Relaxed structures: CdZn2In2O6

Biaxial strain was applied to CdZn2In2O6 in the (11-20) plane. Positive strain is tensile. Indices refer to the conventional cell of the ordered crystal (R3m). The atoms and the rest of the lattice relaxed, so that the only stress is the imposed one.

CdZn2In2O6 (R3m), relaxed in PBEsol (VASP):
{"group": "R3m", "cell": {"a": 3.453, "c": 43.075}, "sites": [["Cd", "3a", 0, 0, 0.1298], ["In", "3a", 0, 0, 0.8667], ["In", "3a", 0, 0, 0.9974], ["O", "3a", 0, 0, 0.079], ["O", "3a", 0, 0, 0.202], ["O", "3a", 0, 0, 0.3078], ["O", "3a", 0, 0, 0.6879], ["O", "3a", 0, 0, 0.8167], ["O", "3a", 0, 0, 0.9176], ["Zn", "3a", 0, 0, 0.2622], ["Zn", "3a", 0, 0, 0.7329]]}

CdZn2In2O6 (R3m), -1.6% biaxial strain in the (11-20) plane, relaxed in PBEsol (VASP):
{"group": "Cm", "cell": {"a": 5.885, "b": 3.519, "c": 14.264, "beta": 97.9}, "sites": [["Cd", "2a", 0.3687, 0.5, 0.6102], ["In", "2a", 0.0027, 0, 0.0078], ["In", "2a", 0.1363, 0, 0.3996], ["O", "2a", 0.0889, 0, 0.2461], ["O", "2a", 0.1894, 0, 0.5509], ["O", "2a", 0.1913, 0.5, 0.0761], ["O", "2a", 0.2947, 0.5, 0.3941], ["O", "2a", 0.3123, 0, 0.9365], ["O", "2a", 0.4132, 0.5, 0.764], ["Zn", "2a", 0.24, 0.5, 0.2141], ["Zn", "2a", 0.2625, 0, 0.8004]]}

CdZn2In2O6 (R3m), -0.8% biaxial strain in the (11-20) plane, relaxed in PBEsol (VASP):
{"group": "Cm", "cell": {"a": 5.933, "b": 3.485, "c": 14.38, "beta": 97.9}, "sites": [["Cd", "2a", 0.3694, 0.5, 0.6104], ["In", "2a", 0.0027, 0, 0.0078], ["In", "2a", 0.1347, 0, 0.3997], ["O", "2a", 0.0854, 0, 0.2466], ["O", "2a", 0.1862, 0, 0.5504], ["O", "2a", 0.1918, 0.5, 0.0763], ["O", "2a", 0.2963, 0.5, 0.394], ["O", "2a", 0.3122, 0, 0.9363], ["O", "2a", 0.4174, 0.5, 0.7636], ["Zn", "2a", 0.2388, 0.5, 0.2138], ["Zn", "2a", 0.265, 0, 0.8009]]}

CdZn2In2O6 (R3m), +0.8% biaxial strain in the (11-20) plane, relaxed in PBEsol (VASP):
{"group": "Cm", "cell": {"a": 6.029, "b": 3.423, "c": 14.612, "beta": 97.9}, "sites": [["Cd", "2a", 0.1288, 0, 0.3892], ["In", "2a", 0.3679, 0.5, 0.6001], ["In", "2a", 0.4976, 0.5, 0.9922], ["O", "2a", 0.0759, 0, 0.2373], ["O", "2a", 0.188, 0.5, 0.064], ["O", "2a", 0.2003, 0, 0.6061], ["O", "2a", 0.3078, 0, 0.9234], ["O", "2a", 0.3191, 0.5, 0.4504], ["O", "2a", 0.4204, 0.5, 0.7524], ["Zn", "2a", 0.2311, 0.5, 0.1983], ["Zn", "2a", 0.2631, 0, 0.7868]]}

CdZn2In2O6 (R3m), +1.6% biaxial strain in the (11-20) plane, relaxed in PBEsol (VASP):
{"group": "Cm", "cell": {"a": 6.077, "b": 3.393, "c": 14.728, "beta": 97.9}, "sites": [["Cd", "2a", 0.1277, 0, 0.3891], ["In", "2a", 0.3692, 0.5, 0.5999], ["In", "2a", 0.4979, 0.5, 0.9922], ["O", "2a", 0.0731, 0, 0.2378], ["O", "2a", 0.1879, 0.5, 0.0642], ["O", "2a", 0.1988, 0, 0.606], ["O", "2a", 0.3079, 0, 0.9232], ["O", "2a", 0.3211, 0.5, 0.4507], ["O", "2a", 0.4231, 0.5, 0.752], ["Zn", "2a", 0.2293, 0.5, 0.1979], ["Zn", "2a", 0.2641, 0, 0.787]]}

CdZn2In2O6 (R3m), +1.6% biaxial strain in the (11-20) plane, other dimensions held, relaxed in PBEsol (VASP):
{"group": "Cm", "cell": {"a": 6.077, "b": 3.453, "c": 14.728, "beta": 97.9}, "sites": [["Cd", "2a", 0.1289, 0, 0.3899], ["In", "2a", 0.3679, 0.5, 0.6001], ["In", "2a", 0.4976, 0.5, 0.9922], ["O", "2a", 0.0764, 0, 0.2377], ["O", "2a", 0.1876, 0.5, 0.0638], ["O", "2a", 0.2004, 0, 0.6056], ["O", "2a", 0.308, 0, 0.9235], ["O", "2a", 0.3188, 0.5, 0.4504], ["O", "2a", 0.4202, 0.5, 0.7521], ["Zn", "2a", 0.2308, 0.5, 0.198], ["Zn", "2a", 0.2634, 0, 0.7869]]}
